Relaxed structures: In3Al2GaN6

Films of In3Al2GaN6 with (010) faces were cut to different thicknesses. Each has the bulk's composition, and bare surfaces. Indices refer to the conventional cell of the ordered crystal (Cm). On the hexagonal axes of the simpler crystal in which Al and Ga aren't told apart, (010) is of the type {11-20}. The in-plane lattice was held at the bulk's, and all atoms relaxed.

The (010) surface of In3Al2GaN6 (Cm), 5.0 Å film, relaxed in PBEsol:
12
Lattice="5.8041 0.0001 0 -1.8951 5.4234 0 0 0 16.403" pbc="T T F"
N -0.753 4.795 6.398
N 2.909 1.889 6.614
In 4.759 2.78 6.564
Al 2.748 0.093 6.81
N 0.179 2.059 8.201
Ga 2.001 2.666 8.201
N 1.892 4.667 8.201
In -1.868 5.389 8.201
Al 2.748 0.093 9.593
N 2.909 1.889 9.789
In 4.759 2.78 9.839
N -0.753 4.795 10.005

The (010) surface of In3Al2GaN6 (Cm), 10.0 Å film, relaxed in PBEsol:
24
Lattice="5.8041 0.0001 0 -1.8951 5.4234 0 0 0 21.3788" pbc="T T F"
N -0.739 4.832 6.33
In 4.744 2.83 6.555
N 2.928 1.897 6.76
Al 2.721 0.106 6.926
N 0.155 2.075 8.131
In 3.891 5.409 8.059
Ga 1.972 2.686 8.252
N 1.866 4.687 8.262
N -0.78 4.797 9.799
N 2.819 1.929 9.947
In 4.86 2.679 9.87
Al 1.002 5.395 9.897
N 1.871 4.641 11.431
Al 1.949 2.683 11.482
In 3.913 5.391 11.509
N 0.167 2.085 11.58
N 2.813 1.975 13.117
Ga 1.024 5.398 13.127
N -0.792 4.787 13.247
In 4.839 2.697 13.32
Al 1.773 2.817 14.453
N 1.981 4.608 14.618
In 5.691 0.118 14.824
N 0.209 2.121 15.049

The (010) surface of In3Al2GaN6 (Cm), 14.9 Å film, relaxed in PBEsol:
36
Lattice="5.8041 0.0001 0 -1.8951 5.4234 0 0 0 26.3547" pbc="T T F"
N -0.719 4.848 6.322
In 4.756 2.846 6.536
N 2.95 1.907 6.799
Al 2.729 0.116 6.96
In 3.892 5.422 8.041
N 0.169 2.085 8.104
Ga 1.979 2.695 8.283
N 1.872 4.698 8.305
In 4.85 2.689 9.819
N -0.781 4.803 9.775
Al 0.992 5.406 9.939
N 2.815 1.943 9.989
N 0.166 2.076 11.502
Al 1.937 2.683 11.548
N 1.845 4.651 11.509
In 3.891 5.395 11.468
N 2.767 2.005 13.177
In 4.83 2.673 13.177
N -0.841 4.776 13.177
Ga 0.978 5.399 13.177
Al 1.937 2.683 14.806
N 1.845 4.651 14.845
N 0.166 2.076 14.853
In 3.891 5.395 14.887
N 2.815 1.943 16.366
Al 0.992 5.406 16.415
In 4.85 2.689 16.535
N -0.781 4.803 16.58
N 1.872 4.698 18.049
Ga 1.979 2.695 18.071
N 0.169 2.085 18.251
In 3.892 5.422 18.314
Al 2.729 0.116 19.395
N 2.95 1.907 19.556
In 4.756 2.846 19.818
N -0.719 4.848 20.032
